Crystal record: MgScIrPb (F-43m)

MgScIrPb was built from MgScIrSn (F-43m) by replacing Sn by Pb.

How was it computed?
Structure relaxed by r2SCAN in the program VASP. Also run on that structure: the hybrid HSE06 (VASP). Relaxed separately: PBEsol (Quantum ESPRESSO) and the machine-learned potential MACE-MPA-0.

Computing times, on virtual CPUs of a shared Intel Xeon server
Method | k-points | One run
r2SCAN (VASP) | 9×9×9 | not given
PBEsol (Quantum ESPRESSO) | 9×9×9 | 2.9 min on 1 CPU
SCAN (GPAW) | 9×9×9 | not given
TASK (VASP) | 9×9×9 | not given
HSE06 (VASP) | 5×5×5 | not given
MACE-MPA-0 | n/a | under 1 s on 1 CPU
One run is the wall time to compute the 4-atom cell from scratch, at fixed geometry with those k-points, plus any analysis of its bands, orbitals and charges, which differs between methods.

A machine-learned potential finds that this structure, once disturbed, distorts and gains at least 32 meV per atom. Spin-orbit coupling is left out of the properties listed below, though the crystal holds Ir and Pb.

What does the calculation predict?
Property | Method and value
Band gap (eV) | r2SCAN gives 0.26, HSE06 gives 0.43, PBEsol gives 0.13
Formation energy (eV/atom) | r2SCAN gives −0.374, PBEsol gives −0.308, MACE-MPA-0 gives −0.250
Volume per atom (Å³) | r2SCAN gives 18.54, PBEsol gives 18.19, MACE-MPA-0 gives 19.07
Highest phonon at Γ (cm⁻¹) | PBEsol gives 282, MACE-MPA-0 gives 257

What is known of its stability?
At 0 K, PBEsol finds almost no stiffness against one strain.

Where are the atoms?
The crystal is cubic (F-43m). Its primitive cell in JSON:
{"lattice_angstrom": [[0.0, 3.3347, 3.3347], [3.3347, 0.0, 3.3347], [3.3347, 3.3347, 0.0]], "species": ["Mg", "Sc", "Pb", "Ir"], "fractional": [[0.75, 0.75, 0.75], [0.0, 0.0, 0.0], [0.5, 0.5, 0.5], [0.25, 0.25, 0.25]]}